Relaxed structures: PtTe

In PtTe, every Pt atom was replaced by Ni or Pd. Each began in the structure of PtTe, and the atoms and the lattice relaxed within its symmetry.

PtTe (Cmcm), relaxed in r2SCAN (our DFT code):
{"group": "Cmcm", "cell": {"a": 5.39, "b": 7.6, "c": 4.355}, "sites": [["Pt", "4c", 0, 0.1112, 0.75], ["Te", "4c", 0, 0.3079, 0.25]]}

PtTe (Cmcm), relaxed in PBEsol (our DFT code):
{"group": "Cmcm", "cell": {"a": 5.349, "b": 7.512, "c": 4.314}, "sites": [["Pt", "4c", 0, 0.11, 0.75], ["Te", "4c", 0, 0.311, 0.25]]}

PtTe (Cmcm), relaxed in BEEF-vdW (VASP):
{"group": "Cmcm", "cell": {"a": 5.46, "b": 7.651, "c": 4.457}, "sites": [["Pt", "4c", 0, 0.1108, 0.75], ["Te", "4c", 0, 0.3049, 0.25]]}

PtTe (Cmcm), relaxed in r2SCAN+SOC (our DFT code):
{"group": "Cmcm", "cell": {"a": 5.406, "b": 7.749, "c": 4.255}, "sites": [["Pt", "4c", 0, 0.1113, 0.75], ["Te", "4c", 0, 0.3125, 0.25]]}

PtTe (Cmcm), relaxed in HSE06 (our DFT code):
{"group": "Cmcm", "cell": {"a": 5.296, "b": 7.458, "c": 4.473}, "sites": [["Pt", "4c", 0, 0.1119, 0.75], ["Te", "4c", 0, 0.2974, 0.25]]}

PtTe (Cmcm), relaxed in HISS+SOC (our DFT code):
{"group": "Cmcm", "cell": {"a": 5.3, "b": 7.528, "c": 4.388}, "sites": [["Pt", "4c", 0, 0.1124, 0.75], ["Te", "4c", 0, 0.3006, 0.25]]}

NiTe (Cmcm), relaxed in r2SCAN (our DFT code):
{"group": "Cmcm", "cell": {"a": 4.928, "b": 6.955, "c": 4.549}, "sites": [["Ni", "4c", 0, 0.0988, 0.75], ["Te", "4c", 0, 0.2675, 0.25]]}

NiTe (Cmcm), relaxed in PBEsol (our DFT code):
{"group": "Cmcm", "cell": {"a": 4.885, "b": 6.885, "c": 4.461}, "sites": [["Ni", "4c", 0, 0.0953, 0.75], ["Te", "4c", 0, 0.2734, 0.25]]}

NiTe (Cmcm), relaxed in r2SCAN+SOC (our DFT code):
{"group": "Cmcm", "cell": {"a": 4.934, "b": 6.952, "c": 4.55}, "sites": [["Ni", "4c", 0, 0.0988, 0.75], ["Te", "4c", 0, 0.2678, 0.25]]}

NiTe (Cmcm), relaxed in HSE06 (our DFT code):
{"group": "Cmcm", "cell": {"a": 4.874, "b": 6.992, "c": 4.49}, "sites": [["Ni", "4c", 0, 0.1, 0.75], ["Te", "4c", 0, 0.2685, 0.25]]}

NiTe (Cmcm), relaxed in HISS+SOC (our DFT code):
{"group": "Cmcm", "cell": {"a": 4.807, "b": 7.045, "c": 4.494}, "sites": [["Ni", "4c", 0, 0.1012, 0.75], ["Te", "4c", 0, 0.2649, 0.25]]}

PdTe (Cmcm), relaxed in r2SCAN (our DFT code):
{"group": "Cmcm", "cell": {"a": 5.14, "b": 7.41, "c": 4.878}, "sites": [["Pd", "4c", 0, 0.1055, 0.75], ["Te", "4c", 0, 0.2618, 0.25]]}

PdTe (Cmcm), relaxed in PBEsol (our DFT code):
{"group": "Cmcm", "cell": {"a": 5.057, "b": 7.37, "c": 4.818}, "sites": [["Pd", "4c", 0, 0.1022, 0.75], ["Te", "4c", 0, 0.2637, 0.25]]}

PdTe (Cmcm), relaxed in BEEF-vdW (VASP):
{"group": "Cmcm", "cell": {"a": 5.223, "b": 7.514, "c": 4.939}, "sites": [["Pd", "4c", 0, 0.1049, 0.75], ["Te", "4c", 0, 0.2628, 0.25]]}

PdTe (Cmcm), relaxed in r2SCAN+SOC (our DFT code):
{"group": "Cmcm", "cell": {"a": 5.146, "b": 7.402, "c": 4.88}, "sites": [["Pd", "4c", 0, 0.1055, 0.75], ["Te", "4c", 0, 0.2625, 0.25]]}

PdTe (Cmcm), relaxed in HSE06 (our DFT code):
{"group": "Cmcm", "cell": {"a": 5.015, "b": 7.592, "c": 4.86}, "sites": [["Pd", "4c", 0, 0.1035, 0.75], ["Te", "4c", 0, 0.2537, 0.25]]}

PdTe (Cmcm), relaxed in HISS+SOC (our DFT code):
{"group": "Cmcm", "cell": {"a": 4.99, "b": 7.608, "c": 4.858}, "sites": [["Pd", "4c", 0, 0.1041, 0.75], ["Te", "4c", 0, 0.2522, 0.25]]}

NiTe (Cmcm), held on the lattice of PtTe, relaxed in r2SCAN (our DFT code):
{"group": "Cmcm", "cell": {"a": 5.39, "b": 7.6, "c": 4.356}, "sites": [["Ni", "4c", 0, 0.0933, 0.75], ["Te", "4c", 0, 0.2584, 0.25]]}

NiTe (Cmcm), held on the lattice of PtTe, relaxed in PBEsol (our DFT code):
{"group": "Cmcm", "cell": {"a": 5.349, "b": 7.512, "c": 4.314}, "sites": [["Ni", "4c", 0, 0.092, 0.75], ["Te", "4c", 0, 0.2615, 0.25]]}

NiTe (Cmcm), held on the lattice of PtTe, relaxed in r2SCAN+SOC (our DFT code):
{"group": "Cmcm", "cell": {"a": 5.406, "b": 7.75, "c": 4.255}, "sites": [["Ni", "4c", 0, 0.0917, 0.75], ["Te", "4c", 0, 0.2615, 0.25]]}

NiTe (Cmcm), held on the lattice of PtTe, relaxed in HSE06 (our DFT code):
{"group": "Cmcm", "cell": {"a": 5.297, "b": 7.459, "c": 4.472}, "sites": [["Ni", "4c", 0, 0.0997, 0.75], ["Te", "4c", 0, 0.2547, 0.25]]}

NiTe (Cmcm), held on the lattice of PtTe, relaxed in HISS+SOC (our DFT code):
{"group": "Cmcm", "cell": {"a": 5.299, "b": 7.527, "c": 4.388}, "sites": [["Ni", "4c", 0, 0.1, 0.75], ["Te", "4c", 0, 0.2591, 0.25]]}
